Trigonal Ba2EuGd4O9 from first principles

The starting structure is that of Ba3Ho4O9 (R3), with Ho replaced by Gd, and the Ba on one of its sites replaced by Eu.

Method
VASP relaxed the atoms and the lattice in PBE+U, with PBE PAW potentials (O, Ba_sv_GW, Eu, Gd), a 520 eV cutoff, Gaussian smearing of 0.05 eV, U = 6 eV on Eu f, U = 6 eV on Gd f and 5×5×5 k-points along the computed cell's own vectors. The spins are collinear and spin–orbit coupling is left out, so no moment has an orbital part. An atom's moment is the part within a sphere round it, so the atoms' moments needn't add up to the cell's. In a test, a search of spin orders like the one below ended with antiparallel spins for three in four known antiferromagnets, and with parallel ones for seven in eight ferromagnets.

Computing times, on virtual CPUs of a shared Intel Xeon server
Method | k-points | Work | Runs | Total CPU time
PBE+U (VASP) | 5×5×5 | 1 cell of 16 atoms, relaxed | 6 | 12 h
A total includes any relaxation, mostly from another method's geometry, and further runs for band edges, spin states, other properties or references, whose cells and meshes can differ.

The PBE+U formation energy is against the pure elements, each relaxed by the same method. It includes the fitted corrections of Wang et al. (2021) that the Materials Project uses: −0.687 eV for each O. In a test on known compounds, such values lay typically 0.05 eV per atom from measured enthalpies, and over 0.18 in one case of ten. It doesn't show whether the crystal is stable against other compounds.

Structure
The crystal is trigonal, R3 (No. 146, hexagonal axes), with a = 6.149 Å, c = 25.960 Å. These and the sites are of the conventional cell, and the computed one has 16 atoms.

Element | Site | Position | Spin moment in PBE+U (μB)
O | 9b | 0.0179, 0.6269, 0.0277 | −0.04
O | 9b | 0.5696, 0.0109, 0.1395 | −0.03
O | 9b | 0.3320, 0.0884, 0.2494 | −0.03
Ba | 3a | 0, 0, 0.1631 | 0.00
Ba | 3a | 0, 0, 0.5720 | 0.00
Eu | 3a | 0, 0, 0.9929 | 6.72
Gd | 3a | 0, 0, 0.4254 | 6.85
Gd | 3a | 0, 0, 0.8641 | 6.84
Gd | 3a | 0, 0, 0.7359 | 6.85
Gd | 3a | 0, 0, 0.3007 | 6.84

Results
Property | Method and value
Net spin moment of the 16-atom cell | PBE+U gives 35.00 μB
Formation energy | PBE+U gives −3.496 eV/atom
Volume | PBE+U gives 17.71 Å³ per atom

In PBE+U the state given has parallel spins, and a gap at the computed k-points. Its spins started with sizes of 7 μB on Eu and 7 μB on Gd. The crystal was first relaxed from a start with parallel spins, and two other patterns of signs were then tried at that geometry. The first state is the one given. The nearest other had antiparallel spins that don't cancel, with a net moment of 7.00 μB for this cell, and lay within 1 meV per atom of Eu or Gd of it, above or below. So small a difference leaves the true order open. The relaxation kept the symmetry of the atoms and their starting spins. Any distortions of under 0.02 Å were then averaged out.